GaAlSb2 (F-43m)

GaAlSb2 was built from GaAlAs2 (P-4m2; itself made from GaAs by substitution) by replacing As by Sb, then rearranging the Al and Ga atoms into a pattern of space group F-43m.

Method
The geometry is from PBEsol (VASP, 450 eV cutoff) under symmetry constraints. Single-point runs followed with the hybrid HSE06@PBE (GPAW). Values from the machine-learned potential MACE-MPA-0 follow a separate relaxation.

Computing times, on virtual CPUs of a shared server
Method | k-points | One run
PBEsol (VASP) | 4×4×4 | not given
HSE06@PBE (GPAW) | 2×2×2 | 3.7 min on 4 CPUs
MACE-MPA-0 | n/a | under 1 s on 1 CPU
One run is the wall time to compute the 16-atom cell from scratch, at fixed geometry with those k-points, plus any analysis of its bands, orbitals and charges, which differs between methods.

Properties
Band gap (eV): PBEsol gives 0.26, HSE06@PBE gives 0.95
Formation energy (eV/atom): PBEsol gives −0.111, MACE-MPA-0 gives −0.168
Volume per atom (Å³): PBEsol gives 28.95, MACE-MPA-0 gives 29.86
Bulk modulus (GPa): MACE-MPA-0 gives 52

The PBEsol gap is so narrow that the bands may be crossed or inverted.

Stability
At 0 K, MACE-MPA-0 finds no imaginary vibration at the zone centre.

Structure
The crystal is cubic (F-43m). Its primitive cell in extended XYZ format, in Å:
16
Lattice="4.3426 -4.3426 6.1413 4.3426 4.3426 6.1413 -4.3426 4.3426 6.1413" pbc="T T T"
Al 2.169 6.514 9.213
Al -2.169 6.514 9.213
Al 0 8.683 12.281
Al 0 4.344 12.281
Ga -2.17 2.171 9.211
Ga 2.17 2.171 9.211
Ga 0 4.342 6.142
Ga 0 0.001 6.142
Sb 0 6.514 10.747
Sb 0 2.171 4.616
Sb 4.343 2.171 10.747
Sb 0 2.171 10.737
Sb 2.164 0.007 7.677
Sb 2.179 4.35 13.818
Sb -2.164 4.335 7.677
Sb 2.164 4.335 7.677

Al has 4 Sb at 2.66 to 2.67 Å; Ga has 4 Sb at 2.65 to 2.66 Å.